Crystal record: CoAgCu6 (P4/mmm)

The starting structure is that of Cu (Fm-3m), with 1/8 of the Cu replaced by Co and 1/8 of the Cu replaced by Ag in one ordered arrangement.

Method
Quantum ESPRESSO relaxed the cell in PBE, with GBRV 1.5 ultrasoft PBE pseudopotentials, cutoffs of 50 Ry for the orbitals and 400 Ry for the density, and Gaussian smearing of 0.1 eV. A copy was also relaxed with the machine-learned potential SevenNet-0.

Computing times, on virtual CPUs of a shared server
Method | k-points | One run
PBE (Quantum ESPRESSO) | 10×10×5 | 3 min on 16 CPUs
SevenNet-0 | n/a | under 1 s on 1 CPU
One run is the wall time to compute the 8-atom cell from scratch, at fixed geometry with those k-points, plus any analysis of its bands, orbitals and charges, which differs between methods.

The spins were started parallel, and another order may lie lower. The k-mesh alone can make changes of about 3% in the density of states, so its trend here is hardly resolved.

Structure
data_CoAgCu6
_symmetry_space_group_name_H-M 'P4/mmm'
_symmetry_Int_Tables_number 123
_cell_length_a 3.704
_cell_length_b 3.704
_cell_length_c 7.307
_cell_angle_alpha 90
_cell_angle_beta 90
_cell_angle_gamma 90
loop_
_atom_site_label
_atom_site_fract_x
_atom_site_fract_y
_atom_site_fract_z
Co1 0 0 0.5
Cu1 0 0.5 0.2651
Cu2 0.5 0.5 0.5
Cu3 0.5 0.5 0
Ag1 0 0 0

Properties
Property | Method and value
Formation energy (eV/atom) | PBE gives 0.134, SevenNet-0 gives 0.119
Spin moment per atom (μB) | PBE gives 0.14
Volume per atom (Å³) | PBE gives 12.53, SevenNet-0 gives 12.55
Bulk modulus (GPa) | SevenNet-0 gives 126

It has no band gap in PBE, and the states at the Fermi level are mainly Co d and Cu d.

Stability
At 0 K, SevenNet-0 finds no imaginary vibration in a supercell of 32 atoms. In PBE it is unstable against its elements.